MoRuCo (Amm2)

The starting structure is that of Ru (P6_3/mmc), with 1/3 of the Ru replaced by Mo and 1/3 of the Ru replaced by Co in one ordered arrangement.

The geometry is from r2SCAN (VASP, 450 eV cutoff) under symmetry constraints. Values from PBEsol (VASP) and the machine-learned potential MACE-MPA-0 follow a separate relaxation.

Computing times, on virtual CPUs of a shared Intel Xeon server
Method | k-points | One run
r2SCAN (VASP) | 13×8×13 | not given
r2SCAN (GPAW) | 13×8×13 | 13 min on 8 CPUs
PBEsol (VASP) | 13×8×13 | not given
MGGAC (VASP) | 13×8×13 | not given
LAK (VASP) | 13×8×13 | not given
MACE-MPA-0 | n/a | under 1 s on 1 CPU
One run is the wall time to compute the 6-atom cell from scratch, at fixed geometry with those k-points, plus any analysis of its bands, orbitals and charges, which differs between methods.

The properties listed below are for a state with no moment on Co. The density of states is a broadened average over interpolated bands, and can be 20% or more from the value at the Fermi level itself.

The crystal is orthorhombic (Amm2). Its primitive cell in POSCAR format:
MoRuCo
1.0
-2.6699 0 0
0 -4.2245 0
1.3349 0 6.9348
Co Mo Ru
2 2 2
Direct
0.448 0 0.896
0.5545 0.5 0.109
0.2139 0.5 0.4278
0.8975 0.5 0.795
0.1032 0 0.2064
0.7829 0 0.5657

At 0 K, MACE-MPA-0 finds no imaginary vibration in a supercell of 48 atoms. In r2SCAN it is unstable against its elements.

Property | r2SCAN | PBEsol | MACE-MPA-0
Formation energy (eV/atom) | 0.148 | 0.029 | 0.073
Volume per atom (Å³) | 13.04 | 12.82 | 13.40
Bulk modulus (GPa) | n/a | n/a | 273
Density of states at E_F (states/eV per atom) | 0.93 | 0.99 | n/a

It has no band gap in r2SCAN, and the states at the Fermi level are mainly Co d, Ru d and Mo d.